Relaxed structures: Si5C3

Hydrostatic pressure was applied to Si5C3. The atoms and the lattice relaxed at each pressure.

Si5C3 (Amm2), relaxed in PBEsol (our DFT code):
{"group": "Amm2", "cell": {"a": 2.777, "b": 7.054, "c": 9.968}, "sites": [["C", "2a", 0, 0, 0.2316], ["C", "2a", 0, 0, 0.7598], ["C", "2b", 0.5, 0, 0.146], ["Si", "2b", 0.5, 0, 0.6415], ["Si", "4d", 0, 0.2478, 0.8324], ["Si", "4e", 0.5, 0.2187, 0.0282]]}

Si5C3 (Amm2), relaxed in r2SCAN (VASP) (doubtful: it relaxed to a cell whose proportions differ from the given one's by over 8%):
{"group": "Amm2", "cell": {"a": 2.977, "b": 6.747, "c": 9.971}, "sites": [["C", "2a", 0, 0, 0.236], ["C", "2a", 0, 0, 0.7527], ["C", "2b", 0.5, 0, 0.1426], ["Si", "2b", 0.5, 0, 0.6428], ["Si", "4d", 0, 0.248, 0.8426], ["Si", "4e", 0.5, 0.2191, 0.0204]]}

Si5C3 (Amm2), relaxed in TM (VASP):
{"group": "Amm2", "cell": {"a": 2.758, "b": 7.139, "c": 9.77}, "sites": [["C", "2a", 0, 0, 0.2318], ["C", "2a", 0, 0, 0.764], ["C", "2b", 0.5, 0, 0.1425], ["Si", "2b", 0.5, 0, 0.6431], ["Si", "4d", 0, 0.2487, 0.8299], ["Si", "4e", 0.5, 0.2219, 0.0295]]}

Si5C3 (Amm2), at 4 GPa, relaxed in PBEsol (our DFT code):
{"group": "Amm2", "cell": {"a": 2.762, "b": 6.487, "c": 10.523}, "sites": [["C", "2a", 0, 0, 0.2391], ["C", "2a", 0, 0, 0.7462], ["C", "2b", 0.5, 0, 0.1634], ["Si", "2b", 0.5, 0, 0.6304], ["Si", "4d", 0, 0.2471, 0.8399], ["Si", "4e", 0.5, 0.1936, 0.0206]]}

Si5C3 (Amm2), at 4 GPa, relaxed in r2SCAN (VASP):
{"group": "Amm2", "cell": {"a": 2.797, "b": 6.467, "c": 10.513}, "sites": [["C", "2a", 0, 0, 0.2406], ["C", "2a", 0, 0, 0.7451], ["C", "2b", 0.5, 0, 0.1617], ["Si", "2b", 0.5, 0, 0.6313], ["Si", "4d", 0, 0.2465, 0.8409], ["Si", "4e", 0.5, 0.1945, 0.0197]]}

Si5C3 (Amm2), at 4 GPa, relaxed in TM (VASP):
{"group": "Amm2", "cell": {"a": 2.751, "b": 6.452, "c": 10.5}, "sites": [["C", "2a", 0, 0, 0.2403], ["C", "2a", 0, 0, 0.746], ["C", "2b", 0.5, 0, 0.1633], ["Si", "2b", 0.5, 0, 0.6297], ["Si", "4d", 0, 0.2469, 0.8401], ["Si", "4e", 0.5, 0.1929, 0.0203]]}

Si5C3 (Amm2), at 8 GPa, relaxed in PBEsol (our DFT code):
{"group": "Amm2", "cell": {"a": 2.738, "b": 6.433, "c": 10.471}, "sites": [["C", "2a", 0, 0, 0.2393], ["C", "2a", 0, 0, 0.7462], ["C", "2b", 0.5, 0, 0.1639], ["Si", "2b", 0.5, 0, 0.6298], ["Si", "4d", 0, 0.2474, 0.84], ["Si", "4e", 0.5, 0.193, 0.0204]]}

Si5C3 (Amm2), at 8 GPa, relaxed in r2SCAN (VASP):
{"group": "Amm2", "cell": {"a": 2.77, "b": 6.416, "c": 10.463}, "sites": [["C", "2a", 0, 0, 0.2408], ["C", "2a", 0, 0, 0.7452], ["C", "2b", 0.5, 0, 0.1624], ["Si", "2b", 0.5, 0, 0.6306], ["Si", "4d", 0, 0.2467, 0.8409], ["Si", "4e", 0.5, 0.1939, 0.0195]]}

Si5C3 (Amm2), at 8 GPa, relaxed in TM (VASP):
{"group": "Amm2", "cell": {"a": 2.727, "b": 6.404, "c": 10.45}, "sites": [["C", "2a", 0, 0, 0.2406], ["C", "2a", 0, 0, 0.7458], ["C", "2b", 0.5, 0, 0.1639], ["Si", "2b", 0.5, 0, 0.6289], ["Si", "4d", 0, 0.2469, 0.8402], ["Si", "4e", 0.5, 0.1923, 0.0202]]}

Si5C3 (Amm2), at 12 GPa, relaxed in PBEsol (our DFT code):
{"group": "Amm2", "cell": {"a": 2.716, "b": 6.387, "c": 10.42}, "sites": [["C", "2a", 0, 0, 0.2395], ["C", "2a", 0, 0, 0.7463], ["C", "2b", 0.5, 0, 0.1643], ["Si", "2b", 0.5, 0, 0.6292], ["Si", "4d", 0, 0.2477, 0.8401], ["Si", "4e", 0.5, 0.1926, 0.0202]]}

Si5C3 (Amm2), at 12 GPa, relaxed in r2SCAN (VASP):
{"group": "Amm2", "cell": {"a": 2.746, "b": 6.371, "c": 10.416}, "sites": [["C", "2a", 0, 0, 0.241], ["C", "2a", 0, 0, 0.7452], ["C", "2b", 0.5, 0, 0.1629], ["Si", "2b", 0.5, 0, 0.6301], ["Si", "4d", 0, 0.2468, 0.841], ["Si", "4e", 0.5, 0.1935, 0.0194]]}

Si5C3 (Amm2), at 12 GPa, relaxed in TM (VASP):
{"group": "Amm2", "cell": {"a": 2.705, "b": 6.36, "c": 10.402}, "sites": [["C", "2a", 0, 0, 0.2408], ["C", "2a", 0, 0, 0.7459], ["C", "2b", 0.5, 0, 0.1642], ["Si", "2b", 0.5, 0, 0.6284], ["Si", "4d", 0, 0.2472, 0.8403], ["Si", "4e", 0.5, 0.192, 0.0201]]}

Si5C3 (Amm2), at 16 GPa, relaxed in PBEsol (our DFT code):
{"group": "Amm2", "cell": {"a": 2.695, "b": 6.342, "c": 10.375}, "sites": [["C", "2a", 0, 0, 0.2396], ["C", "2a", 0, 0, 0.7464], ["C", "2b", 0.5, 0, 0.1645], ["Si", "2b", 0.5, 0, 0.6288], ["Si", "4d", 0, 0.2479, 0.8402], ["Si", "4e", 0.5, 0.1923, 0.0201]]}

Si5C3 (Amm2), at 16 GPa, relaxed in r2SCAN (VASP):
{"group": "Amm2", "cell": {"a": 2.725, "b": 6.33, "c": 10.371}, "sites": [["C", "2a", 0, 0, 0.2411], ["C", "2a", 0, 0, 0.7453], ["C", "2b", 0.5, 0, 0.1633], ["Si", "2b", 0.5, 0, 0.6296], ["Si", "4d", 0, 0.247, 0.841], ["Si", "4e", 0.5, 0.1932, 0.0193]]}

Si5C3 (Amm2), at 16 GPa, relaxed in TM (VASP):
{"group": "Amm2", "cell": {"a": 2.685, "b": 6.319, "c": 10.357}, "sites": [["C", "2a", 0, 0, 0.2408], ["C", "2a", 0, 0, 0.7461], ["C", "2b", 0.5, 0, 0.1645], ["Si", "2b", 0.5, 0, 0.628], ["Si", "4d", 0, 0.2474, 0.8404], ["Si", "4e", 0.5, 0.1917, 0.0199]]}
